Relaxed structures: LaCu2In

In LaCu2In, one Cu atom in 16 was replaced by Pd or Pt. All runs used one cell of 32 atoms, in which the atoms and the lattice relaxed.

LaCu2In (Fm-3m), relaxed in r2SCAN:
{"group": "Fm-3m", "cell": {"a": 6.853}, "sites": [["Cu", "8c", 0.25, 0.25, 0.25], ["In", "4a", 0, 0, 0], ["La", "4b", 0, 0, 0.5]]}

Pd substituting for Cu in LaCu2In (Fm-3m), 1 in 16, relaxed in r2SCAN:
{"group": "F-43m", "cell": {"a": 13.728}, "sites": [["Cu", "4b", 0, 0, 0.5], ["Cu", "4c", 0.25, 0.25, 0.25], ["Cu", "4d", 0.25, 0.25, 0.75], ["Cu", "24f", 0, 0, 0.2489], ["Cu", "24g", 0.0013, 0.25, 0.25], ["In", "16e", 0.1251, 0.1251, 0.6251], ["In", "16e", 0.1259, 0.1259, 0.1259], ["La", "16e", 0.1245, 0.1245, 0.3755], ["La", "16e", 0.1258, 0.1258, 0.8742], ["Pd", "4a", 0, 0, 0]]}

Pd substituting for Cu in LaCu2In (Fm-3m), 1 in 16, relaxed in PBEsol:
{"group": "F-43m", "cell": {"a": 13.572}, "sites": [["Cu", "4b", 0, 0, 0.5], ["Cu", "4c", 0.25, 0.25, 0.25], ["Cu", "4d", 0.25, 0.25, 0.75], ["Cu", "24f", 0, 0, 0.2487], ["Cu", "24g", 0.0012, 0.25, 0.25], ["In", "16e", 0.125, 0.125, 0.625], ["In", "16e", 0.1257, 0.1257, 0.1257], ["La", "16e", 0.1246, 0.1246, 0.3754], ["La", "16e", 0.1259, 0.1259, 0.8741], ["Pd", "4a", 0, 0, 0]]}

Pt substituting for Cu in LaCu2In (Fm-3m), 1 in 16, relaxed in r2SCAN:
{"group": "F-43m", "cell": {"a": 13.732}, "sites": [["Cu", "4b", 0, 0, 0.5], ["Cu", "4c", 0.25, 0.25, 0.25], ["Cu", "4d", 0.25, 0.25, 0.75], ["Cu", "24f", 0, 0, 0.2517], ["Cu", "24g", 0.0013, 0.25, 0.25], ["In", "16e", 0.1254, 0.1254, 0.6254], ["In", "16e", 0.126, 0.126, 0.126], ["La", "16e", 0.1247, 0.1247, 0.3753], ["La", "16e", 0.125, 0.125, 0.875], ["Pt", "4a", 0, 0, 0]]}

Pt substituting for Cu in LaCu2In (Fm-3m), 1 in 16, relaxed in PBEsol:
{"group": "F-43m", "cell": {"a": 13.577}, "sites": [["Cu", "4b", 0, 0, 0.5], ["Cu", "4c", 0.25, 0.25, 0.25], ["Cu", "4d", 0.25, 0.25, 0.75], ["Cu", "24f", 0, 0, 0.2507], ["Cu", "24g", 0.0012, 0.25, 0.25], ["In", "16e", 0.1252, 0.1252, 0.6252], ["In", "16e", 0.126, 0.126, 0.126], ["La", "16e", 0.1247, 0.1247, 0.3753], ["La", "16e", 0.1253, 0.1253, 0.8747], ["Pt", "4a", 0, 0, 0]]}
